Relaxed structures: SnGe4SeTe4

In SnGe4SeTe4, every Ge atom was replaced by Zn, Cd, Hg or Pb. Each began in the structure of SnGe4SeTe4, and the atoms and the lattice relaxed within its symmetry.

SnGe4SeTe4 (I4/mmm), unstable to distortion according to a learned potential, relaxed in PBEsol (VASP):
{"group": "I4/mmm", "cell": {"a": 4.18, "c": 29.604}, "sites": [["Ge", "4e", 0, 0, 0.098], ["Ge", "4e", 0, 0, 0.2984], ["Se", "2a", 0, 0, 0], ["Sn", "2b", 0, 0, 0.5], ["Te", "4e", 0, 0, 0.1988], ["Te", "4e", 0, 0, 0.3966]]}

SnZn4SeTe4 (I4/mmm), unstable to distortion according to a learned potential, relaxed in PBEsol (VASP):
{"group": "I4/mmm", "cell": {"a": 4.034, "c": 28.675}, "sites": [["Se", "2a", 0, 0, 0], ["Sn", "2b", 0, 0, 0.5], ["Te", "4e", 0, 0, 0.1995], ["Te", "4e", 0, 0, 0.3963], ["Zn", "4e", 0, 0, 0.0987], ["Zn", "4e", 0, 0, 0.2962]]}

SnCd4SeTe4 (I4/mmm), relaxed in PBEsol (VASP):
{"group": "I4/mmm", "cell": {"a": 4.227, "c": 30.017}, "sites": [["Cd", "4e", 0, 0, 0.0967], ["Cd", "4e", 0, 0, 0.2975], ["Se", "2a", 0, 0, 0], ["Sn", "2b", 0, 0, 0.5], ["Te", "4e", 0, 0, 0.1983], ["Te", "4e", 0, 0, 0.399]]}

SnHg4SeTe4 (I4/mmm), unstable to distortion according to a learned potential, relaxed in PBEsol (VASP):
{"group": "I4/mmm", "cell": {"a": 4.212, "c": 30.34}, "sites": [["Hg", "4e", 0, 0, 0.0976], ["Hg", "4e", 0, 0, 0.2981], ["Se", "2a", 0, 0, 0], ["Sn", "2b", 0, 0, 0.5], ["Te", "4e", 0, 0, 0.1989], ["Te", "4e", 0, 0, 0.3998]]}

SnPb4SeTe4 (I4/mmm), unstable to distortion according to a learned potential, relaxed in PBEsol (VASP):
{"group": "I4/mmm", "cell": {"a": 4.502, "c": 31.704}, "sites": [["Pb", "4e", 0, 0, 0.0955], ["Pb", "4e", 0, 0, 0.2996], ["Se", "2a", 0, 0, 0], ["Sn", "2b", 0, 0, 0.5], ["Te", "4e", 0, 0, 0.1983], ["Te", "4e", 0, 0, 0.4015]]}

SnCd4SeTe4 (I4/mmm), held on the lattice of SnGe4SeTe4, relaxed in r2SCAN (VASP):
{"group": "I4/mmm", "cell": {"a": 4.228, "c": 29.993}, "sites": [["Cd", "4e", 0, 0, 0.0968], ["Cd", "4e", 0, 0, 0.2977], ["Se", "2a", 0, 0, 0], ["Sn", "2b", 0, 0, 0.5], ["Te", "4e", 0, 0, 0.1984], ["Te", "4e", 0, 0, 0.3992]]}

SnCd4SeTe4 (I4/mmm), held on the lattice of SnGe4SeTe4, relaxed in PBEsol (VASP):
{"group": "I4/mmm", "cell": {"a": 4.181, "c": 29.642}, "sites": [["Cd", "4e", 0, 0, 0.0966], ["Cd", "4e", 0, 0, 0.2975], ["Se", "2a", 0, 0, 0], ["Sn", "2b", 0, 0, 0.5], ["Te", "4e", 0, 0, 0.1981], ["Te", "4e", 0, 0, 0.3989]]}
